Relaxed structures: NbWO5

In NbWO5, a fraction x of the Nb atoms was replaced by V. Every composition used one cell of 14 atoms with 2 of these sites, and the atoms and the lattice relaxed.

NbWO5 (C2/c), unstable to distortion according to a learned potential, relaxed in PBEsol:
{"group": "C2/c", "cell": {"a": 8.458, "b": 6.072, "c": 7.292, "beta": 115.63}, "sites": [["Nb", "4e", 0, 0.4649, 0.75], ["O", "4e", 0, 0.116, 0.75], ["O", "8f", 0.0152, 0.3073, 0.4485], ["O", "8f", 0.2478, 0.0313, 0.132], ["W", "4a", 0, 0, 0]]}

NbVW2O10 (C2), spin-polarized, unstable to distortion according to a learned potential, relaxed in PBEsol:
{"group": "C2", "cell": {"a": 8.402, "b": 6.025, "c": 7.35, "beta": 117.05}, "sites": [["Nb", "2b", 0, 0.516, 0.5], ["O", "2a", 0, 0.1166, 0], ["O", "2b", 0, 0.8787, 0.5], ["O", "4c", 0.0167, 0.7016, 0.1786], ["O", "4c", 0.026, 0.3071, 0.7003], ["O", "4c", 0.2449, 0.0412, 0.3918], ["O", "4c", 0.2464, 0.4663, 0.1149], ["V", "2a", 0, 0.4757, 0], ["W", "4c", 0.0074, 0.9903, 0.7577]]}
